Relaxed structures: ZnSnSb2

The outermost plane of Sb on both faces of a (110) film of ZnSnSb2 was replaced by P or As. The film has 16 atoms in its cell. They relaxed, at the in-plane lattice that an earlier step gave it.

A (110) film of ZnSnSb2, about 9 Å thick, relaxed in PBEsol (VASP):
16
Lattice="7.714 0 0 -2.6066 7.2603 0 0 0 19.9065" pbc="T T F"
Sb 1.268 4.444 6.315
Sb 6.482 0.936 6.378
Zn -0.974 3.444 7.174
Sn 1.44 7.047 7.182
Zn 2.356 3.85 8.664
Sb 4.929 4.462 8.737
Sn 7.604 0.034 8.815
Sb 2.484 1.192 9.029
Sb 1.181 4.823 10.877
Sn 6.3 3.665 11.092
Zn 3.66 0.22 11.242
Sb 6.232 0.832 11.169
Sn 2.744 3.417 12.725
Zn -2.277 7.074 12.733
Sb 5.179 4.567 13.528
Sb 2.571 0.814 13.591

A (110) film of ZnSnSb2, about 9 Å thick, relaxed in PBE (SIESTA):
16
Lattice="7.714 0 0 -2.6066 7.2603 0 0 0 19.9065" pbc="T T F"
Sb 1.283 4.469 6.037
Sb 6.52 0.89 6.212
Zn -0.955 3.454 7.048
Sn 1.429 7.054 7.056
Zn 2.287 3.876 8.492
Sn 7.588 0.043 8.746
Sb 4.937 4.442 8.732
Sb 2.501 1.183 9.035
Sb 1.198 4.813 10.871
Sb 6.241 0.812 11.174
Sn 6.284 3.673 11.16
Zn 3.59 0.246 11.414
Sn 2.732 3.424 12.851
Zn -2.258 7.084 12.859
Sb 5.217 4.52 13.695
Sb 2.586 0.839 13.87

A (110) film of ZnSnSb2, about 9 Å thick, with P for the outermost Sb, relaxed in PBEsol (VASP):
16
Lattice="7.714 0 0 -2.6066 7.2603 0 0 0 20.2783" pbc="T T F"
P 1.23 4.532 6.925
P 6.381 0.957 7.001
Zn -0.82 3.366 7.461
Sn 1.533 6.984 7.499
Sb 4.93 4.454 8.839
Zn 2.344 3.882 8.878
Sn 7.555 0.026 9.037
Sb 2.436 1.21 9.148
Sb 1.133 4.84 11.13
Sn 6.252 3.656 11.241
Zn 3.648 0.252 11.401
Sb 6.233 0.824 11.439
Sn 2.837 3.354 12.779
Zn -2.123 6.996 12.818
P 5.078 4.587 13.277
P 2.533 0.902 13.353

A (110) film of ZnSnSb2, about 9 Å thick, with P for the outermost Sb, relaxed in PBE (SIESTA):
16
Lattice="7.714 0 0 -2.6066 7.2603 0 0 0 20.2783" pbc="T T F"
P 1.253 4.553 6.65
P 6.421 0.917 6.8
Zn -0.803 3.377 7.311
Sn 1.514 7.006 7.338
Zn 2.285 3.894 8.703
Sb 4.943 4.435 8.846
Sn 7.528 0.039 8.954
Sb 2.449 1.191 9.163
Sb 1.146 4.821 11.116
Sn 6.225 3.669 11.324
Sb 6.246 0.805 11.432
Zn 3.588 0.264 11.576
Sn 2.818 3.376 12.94
Zn -2.107 7.007 12.967
P 5.117 4.547 13.478
P 2.556 0.923 13.628

A (110) film of ZnSnSb2, about 9 Å thick, with As for the outermost Sb, relaxed in PBEsol (VASP):
16
Lattice="7.714 0 0 -2.6066 7.2603 0 0 0 20.2783" pbc="T T F"
As 6.424 0.944 6.837
As 1.25 4.498 6.77
Zn -0.871 3.387 7.423
Sn 1.502 7.004 7.45
Zn 2.341 3.88 8.881
Sb 4.926 4.458 8.867
Sn 7.569 0.031 9.028
Sb 2.449 1.209 9.164
Sb 1.145 4.839 11.115
Sn 6.266 3.661 11.25
Zn 3.644 0.25 11.398
Sb 6.23 0.828 11.412
Sn 2.805 3.374 12.829
Zn -2.174 7.017 12.855
As 5.12 4.574 13.441
As 2.553 0.868 13.508

A (110) film of ZnSnSb2, about 9 Å thick, with As for the outermost Sb, relaxed in PBE (SIESTA):
16
Lattice="7.714 0 0 -2.6066 7.2603 0 0 0 20.2783" pbc="T T F"
As 1.272 4.519 6.493
As 6.463 0.904 6.647
Zn -0.851 3.398 7.281
Sn 1.485 7.023 7.296
Zn 2.274 3.898 8.715
Sb 4.937 4.437 8.867
Sn 7.546 0.041 8.952
Sb 2.464 1.191 9.175
Sb 1.161 4.821 11.103
Sn 6.242 3.671 11.326
Sb 6.24 0.807 11.411
Zn 3.577 0.268 11.564
Sn 2.789 3.392 12.983
Zn -2.154 7.028 12.997
As 5.16 4.534 13.632
As 2.576 0.889 13.785
